Trigonal In2NBi from first principles

This crystal was derived from In2NSb (P3m1; itself made from InN by substitution) by replacing Sb by Bi.

How was it computed?
r2SCAN: meta-GGA DFT (VASP), gave the structure
PBEsol: plane-wave DFT (VASP), relaxed for itself
SevenNet-l3i5: machine-learned potential, relaxed for itself

Computing times, on virtual CPUs of a shared Intel Xeon server
Method | k-points | One run
r2SCAN (VASP) | 13×13×2 | not given
r2SCAN (GPAW) | 13×13×2 | 7 min on 8 CPUs
PBEsol (VASP) | 13×13×2 | not given
SCAN (VASP) | 13×13×2 | not given
HLE17 (VASP) | 13×13×2 | not given
HSE06 (VASP) | 7×7×1 | not given
SevenNet-l3i5 | n/a | under 1 s on 1 CPU
One run is the wall time to compute the 8-atom cell from scratch, at fixed geometry with those k-points, plus any analysis of its bands, orbitals and charges, which differs between methods.

A machine-learned potential finds that this structure, once disturbed, distorts and gains at least 30 meV per atom. The density of states is a broadened average over interpolated bands, and can be 20% or more from the value at the Fermi level itself.

Where are the atoms?
{"space_group": "P3m1 (No. 156)", "abc_angstrom": [3.442, 3.442, 18.761], "angles": [90, 90, 120], "sites": [["N", "1a", 0, 0, 0.1391], ["N", "1b", 0.3333, 0.6667, 0.9829], ["In", "1b", 0.3333, 0.6667, 0.1824], ["In", "1a", 0, 0, 0.0244], ["In", "1b", 0.3333, 0.6667, 0.8661], ["In", "1a", 0, 0, 0.5289], ["Bi", "1b", 0.3333, 0.6667, 0.3404], ["Bi", "1a", 0, 0, 0.6958]]}

What does the calculation predict?
Method | Formation energy (eV/atom) | Volume per atom (Å³) | Density of states at E_F (states/eV per atom)
r2SCAN | 0.078 | 24.06 | 0.34
PBEsol | 0.106 | 22.81 | 0.43
SevenNet-l3i5 | 0.167 | 24.35 | n/a

It has no band gap in r2SCAN, and the states at the Fermi level are mainly Bi p and In p. The hybrid MN12-SX in the program VASP has no result, as it failed a test of convergence.

What is known of its stability?
At 0 K, SevenNet-l3i5 finds a vibration that is very soft or unstable. In r2SCAN it is unstable against its elements.